Computed properties of BaSrZrNbO6 (P4mm)

This crystal was built from BaPbZrTiO6 (P4mm) by replacing Ti by Nb, then replacing Pb by Sr.

Method
The geometry is from PBE (VASP, 520 eV cutoff) under symmetry constraints. Values from the machine-learned potential SevenNet-0 follow a separate relaxation.

Computing times, on virtual CPUs of a shared server
Method | k-points | One run
PBE (VASP) | 8×8×4 | 3.5 min on 1 CPU
SevenNet-0 | n/a | under 1 s on 1 CPU
One run is the wall time to compute the 10-atom cell from scratch, at fixed geometry with those k-points, plus any analysis of its bands, orbitals and charges, which differs between methods.

A machine-learned potential finds that this structure, once disturbed, distorts and gains at least 6 meV per atom. The density of states is a broadened average over interpolated bands, and can be 20% or more from the value at the Fermi level itself.

Structure
The crystal is tetragonal (P4mm). Its primitive cell in extended XYZ format, in Å:
10
Lattice="0 -2.9334 2.9334 0 2.9334 2.9334 -8.3125 0 0" pbc="T T T"
O -2.222 -1.467 1.467
O -6.502 -1.467 1.467
O -2.222 1.467 1.467
O -6.502 1.467 1.467
O -0.17 0 2.933
O -4.419 0 2.933
Nb -6.485 0 2.933
Zr -2.269 0 2.933
Ba -4.403 0 0
Sr -0.217 0 0

Properties
Formation energy (eV/atom): PBE gives −3.052, SevenNet-0 gives −3.004
Volume per atom (Å³): PBE gives 14.31, SevenNet-0 gives 14.58
Bulk modulus (GPa): SevenNet-0 gives 150
Density of states at E_F (states/eV per atom): PBE gives 0.23

It has no band gap in PBE, and the states at the Fermi level are mainly Nb d.

Stability
At 0 K, SevenNet-0 finds it unstable, with imaginary vibration in a supercell of 40 atoms (down to 115i cm⁻¹).